Relaxed structures: W3GeSi5

Biaxial strain was applied to W3GeSi5 in the (001) plane. Positive strain is tensile. Indices refer to the conventional cell of the ordered crystal (Cm). On the tetragonal axes of the simpler crystal in which Si and Ge aren't told apart, (001) is of the type {101}. The atoms and the rest of the lattice relaxed, so that the only stress is the imposed one.

W3GeSi5 (Cm), +1.2% biaxial strain in the (001) plane, relaxed in PBEsol (VASP):
{"group": "Cm", "cell": {"a": 8.613, "b": 3.259, "c": 9.637, "beta": 112.56}, "sites": [["Ge", "2a", 0.1666, 0.5, 0.8896], ["Si", "2a", 0.1644, 0.5, 0.5537], ["Si", "2a", 0.1648, 0.5, 0.2222], ["Si", "2a", 0.334, 0, 0.4442], ["Si", "2a", 0.3358, 0, 0.7747], ["Si", "2a", 0.3372, 0, 0.1163], ["W", "2a", 0.0001, 0, 0.0028], ["W", "2a", 0.4972, 0.5, 0.6627], ["W", "2a", 0.4999, 0.5, 0.3338]]}

W3GeSi5 (Cm), +2.4% biaxial strain in the (001) plane, relaxed in PBEsol (VASP):
{"group": "Cm", "cell": {"a": 8.715, "b": 3.298, "c": 9.606, "beta": 112.88}, "sites": [["Ge", "2a", 0.3336, 0, 0.1104], ["Si", "2a", 0.1622, 0.5, 0.8837], ["Si", "2a", 0.1637, 0.5, 0.2252], ["Si", "2a", 0.1657, 0.5, 0.5557], ["Si", "2a", 0.3356, 0, 0.7778], ["Si", "2a", 0.3361, 0, 0.4463], ["W", "2a", 0, 0, 0.6662], ["W", "2a", 0.0032, 0, 0.3373], ["W", "2a", 0.4999, 0.5, 0.9974]]}

W3GeSi5 (Cm), +3.6% biaxial strain in the (001) plane, relaxed in PBEsol (VASP):
{"group": "Cm", "cell": {"a": 8.817, "b": 3.336, "c": 9.573, "beta": 113.2}, "sites": [["Ge", "2a", 0.1662, 0.5, 0.8896], ["Si", "2a", 0.1634, 0.5, 0.5537], ["Si", "2a", 0.164, 0.5, 0.222], ["Si", "2a", 0.3347, 0, 0.4444], ["Si", "2a", 0.3368, 0, 0.775], ["Si", "2a", 0.3384, 0, 0.1164], ["W", "2a", 0, 0, 0.0024], ["W", "2a", 0.0001, 0, 0.3338], ["W", "2a", 0.4964, 0.5, 0.6627]]}

W3GeSi5 (Cm), +3.6% biaxial strain in the (001) plane, other dimensions held, relaxed in PBEsol (VASP):
{"group": "Cm", "cell": {"a": 8.817, "b": 3.336, "c": 9.721, "beta": 112.96}, "sites": [["Ge", "2a", 0.1659, 0.5, 0.8895], ["Si", "2a", 0.1631, 0.5, 0.5534], ["Si", "2a", 0.1637, 0.5, 0.2218], ["Si", "2a", 0.335, 0, 0.4446], ["Si", "2a", 0.3371, 0, 0.775], ["Si", "2a", 0.3387, 0, 0.1167], ["W", "2a", 0, 0, 0.0027], ["W", "2a", 0.4965, 0.5, 0.6625], ["W", "2a", 0.5, 0.5, 0.3337]]}
